Relaxed structures: Zr3SSe5

One point defect at a time was put into Zr3SSe5: S vacancy; O interstitial. The perfect cell has 36 atoms. Its lattice was held, and the atoms relaxed.

Zr3SSe5 (P3m1), relaxed in r2SCAN+D3(BJ):
{"group": "P3m1", "cell": {"a": 3.767, "c": 18.35}, "sites": [["S", "1b", "1/3", "2/3", 0.9193], ["Se", "1b", "1/3", "2/3", 0.2467], ["Se", "1b", "1/3", "2/3", 0.5837], ["Se", "1c", "2/3", "1/3", 0.0811], ["Se", "1c", "2/3", "1/3", 0.4183], ["Se", "1c", "2/3", "1/3", 0.7553], ["Zr", "1a", 0, 0, 0.3324], ["Zr", "1a", 0, 0, 0.6695], ["Zr", "1a", 0, 0, 0.9938]]}

Zr3SSe5 (P3m1), relaxed in r2SCAN+rVV10:
{"group": "P3m1", "cell": {"a": 3.77, "c": 18.387}, "sites": [["S", "1c", "2/3", "1/3", 0.0805], ["Se", "1a", 0, 0, 0.2449], ["Se", "1a", 0, 0, 0.5818], ["Se", "1a", 0, 0, 0.9189], ["Se", "1c", "2/3", "1/3", 0.4163], ["Se", "1c", "2/3", "1/3", 0.7533], ["Zr", "1b", "1/3", "2/3", 0.0061], ["Zr", "1b", "1/3", "2/3", 0.3306], ["Zr", "1b", "1/3", "2/3", 0.6676]]}

A neutral S vacancy in Zr3SSe5 (P3m1), 36-atom cell, spin-polarized, relaxed in r2SCAN+D3(BJ):
{"group": "P3m1", "cell": {"a": 7.534, "c": 18.35}, "sites": [["S", "3d", 0.5012, 0.0024, 0.0819], ["Se", "1a", 0, 0, 0.4161], ["Se", "1a", 0, 0, 0.7537], ["Se", "1c", "2/3", "1/3", 0.2446], ["Se", "1c", "2/3", "1/3", 0.582], ["Se", "1c", "2/3", "1/3", 0.9157], ["Se", "3d", 0.0001, 0.5, 0.7539], ["Se", "3d", 0.0019, 0.5009, 0.4154], ["Se", "3d", 0.1646, 0.3291, 0.9216], ["Se", "3d", 0.1655, 0.331, 0.2434], ["Se", "3d", 0.1667, 0.3334, 0.582], ["Zr", "1b", "1/3", "2/3", 0.0066], ["Zr", "1b", "1/3", "2/3", 0.3281], ["Zr", "1b", "1/3", "2/3", 0.6678], ["Zr", "3d", 0.3332, 0.1666, 0.6678], ["Zr", "3d", 0.3336, 0.1668, 0.3304], ["Zr", "3d", 0.3456, 0.1728, 0.005]]}

A neutral S vacancy in Zr3SSe5 (P3m1), 36-atom cell, spin-polarized, relaxed in rVV10:
{"group": "P3m1", "cell": {"a": 7.605, "c": 18.358}, "sites": [["S", "3d", 0.501, 0.002, 0.083], ["Se", "1a", 0, 0, 0.4176], ["Se", "1a", 0, 0, 0.7556], ["Se", "1c", "2/3", "1/3", 0.2428], ["Se", "1c", "2/3", "1/3", 0.5807], ["Se", "1c", "2/3", "1/3", 0.9137], ["Se", "3d", 0.0002, 0.5001, 0.7559], ["Se", "3d", 0.0023, 0.5012, 0.4167], ["Se", "3d", 0.164, 0.3279, 0.9206], ["Se", "3d", 0.1652, 0.3304, 0.2414], ["Se", "3d", 0.1667, 0.3334, 0.5806], ["Zr", "1b", "1/3", "2/3", 0.0069], ["Zr", "1b", "1/3", "2/3", 0.3272], ["Zr", "1b", "1/3", "2/3", 0.668], ["Zr", "3d", 0.3332, 0.1666, 0.6681], ["Zr", "3d", 0.3338, 0.1669, 0.3303], ["Zr", "3d", 0.348, 0.174, 0.0054]]}

A neutral S vacancy in Zr3SSe5 (P3m1), 36-atom cell, spin-polarized, relaxed in r2SCAN+rVV10:
{"group": "P3m1", "cell": {"a": 7.54, "c": 18.387}, "sites": [["S", "3d", 0.5013, 0.0027, 0.0815], ["Se", "1a", 0, 0, 0.4161], ["Se", "1a", 0, 0, 0.7537], ["Se", "1c", "2/3", "1/3", 0.2448], ["Se", "1c", "2/3", "1/3", 0.5822], ["Se", "1c", "2/3", "1/3", 0.916], ["Se", "3d", 0.0001, 0.5, 0.7538], ["Se", "3d", 0.0017, 0.5009, 0.4154], ["Se", "3d", 0.165, 0.3301, 0.9212], ["Se", "3d", 0.1656, 0.3313, 0.2437], ["Se", "3d", 0.1667, 0.3335, 0.5822], ["Zr", "1b", "1/3", "2/3", 0.0071], ["Zr", "1b", "1/3", "2/3", 0.3285], ["Zr", "1b", "1/3", "2/3", 0.6679], ["Zr", "3d", 0.3332, 0.1666, 0.6678], ["Zr", "3d", 0.3336, 0.1668, 0.3305], ["Zr", "3d", 0.345, 0.1725, 0.0044]]}

A neutral O interstitial in Zr3SSe5 (P3m1), 36-atom cell, relaxed in r2SCAN+D3(BJ):
37
Lattice="7.5336 0 0 -3.7668 6.5243 0 0 0 18.3499" pbc="T T T"
Zr 1.869 3.143 0.115
Zr 5.664 3.143 0.115
Zr 0 6.411 0.114
Zr 3.767 6.449 0.106
S 0 2.054 1.48
S 3.767 2.076 1.47
S -1.903 5.316 1.459
S 1.903 5.316 1.459
Se 0 4.277 4.447
Se 3.767 4.275 4.447
Se 1.885 1.007 4.451
Se 5.649 1.007 4.451
Zr 1.883 3.186 6.025
Zr 5.651 3.186 6.025
Zr 0 6.449 6.038
Zr 3.767 6.447 6.033
Se 0 2.1 7.585
Se 3.767 2.103 7.596
Se -1.883 5.358 7.602
Se 1.883 5.358 7.602
Se 1.816 1.113 10.562
Se 5.717 1.113 10.562
Se 0 4.127 10.684
Se 3.767 4.325 10.687
Zr 0 6.367 11.926
Zr 0 0.013 12.148
Zr 2.017 3.177 12.39
Zr 5.516 3.177 12.39
O 3.767 1.905 12.723
Se -1.788 5.567 13.716
Se 1.788 5.567 13.716
Se 0 2.138 13.835
Se 3.767 2.815 14.478
Se 3.767 4.233 16.824
Se 1.885 0.974 16.863
Se 5.648 0.974 16.863
Se 0 4.241 16.858

A neutral O interstitial in Zr3SSe5 (P3m1), 36-atom cell, relaxed in rVV10:
37
Lattice="7.6053 0 0 -3.8027 6.5864 0 0 0 18.3578" pbc="T T T"
Zr 1.886 3.178 0.145
Zr 5.719 3.178 0.145
Zr 0 6.474 0.124
Zr 3.803 6.53 0.131
S 0 2.075 1.522
S 3.803 2.097 1.503
S -1.922 5.371 1.489
S 1.922 5.371 1.489
Se 1.904 1.017 4.422
Se 5.702 1.017 4.422
Se 0 4.319 4.417
Se 3.803 4.317 4.418
Zr 1.9 3.217 6.025
Zr 5.705 3.217 6.025
Zr 0 6.512 6.04
Zr 3.803 6.508 6.034
Se 0 2.122 7.614
Se 3.803 2.124 7.626
Se -1.901 5.409 7.634
Se 1.901 5.409 7.634
Se 1.83 1.11 10.523
Se 5.775 1.11 10.523
Se 0 4.169 10.645
Se 3.803 4.37 10.644
Zr 0 6.416 11.937
Zr 0 0.009 12.141
Zr 2.043 3.196 12.381
Zr 5.562 3.196 12.381
O 3.803 1.915 12.682
Se -1.807 5.615 13.75
Se 1.807 5.615 13.75
Se 0 2.158 13.856
Se 3.803 2.856 14.524
Se 3.803 4.276 16.827
Se 1.901 0.988 16.854
Se 5.704 0.988 16.854
Se 0 4.282 16.85

A neutral O interstitial in Zr3SSe5 (P3m1), 36-atom cell, relaxed in r2SCAN+rVV10:
37
Lattice="7.5405 0 0 -3.7702 6.5302 0 0 0 18.3868" pbc="T T T"
Zr 1.871 3.146 0.113
Zr 5.669 3.146 0.113
Zr 0 6.417 0.113
Zr 3.77 6.455 0.105
S 0 2.056 1.48
S 3.77 2.078 1.47
S -1.905 5.321 1.46
S 1.905 5.321 1.46
Se 1.887 1.007 4.463
Se 5.654 1.007 4.463
Se 0 4.281 4.459
Se 3.77 4.278 4.459
Zr 1.885 3.188 6.039
Zr 5.656 3.188 6.039
Zr 3.77 6.453 6.047
Zr 0 6.454 6.052
Se 0 2.102 7.6
Se 3.77 2.104 7.611
Se -1.885 5.362 7.618
Se 1.885 5.362 7.618
Se 1.818 1.115 10.585
Se 5.722 1.115 10.585
Se 0 4.133 10.707
Se 3.77 4.329 10.71
Zr 0 6.374 11.952
Zr 0 0.014 12.173
Zr 2.02 3.18 12.414
Zr 5.521 3.18 12.414
O 3.77 1.908 12.746
Se -1.79 5.573 13.744
Se 1.79 5.573 13.744
Se 0 2.141 13.862
Se 3.77 2.815 14.504
Se 1.887 0.976 16.897
Se 5.653 0.976 16.897
Se 0 4.245 16.892
Se 3.77 4.236 16.857
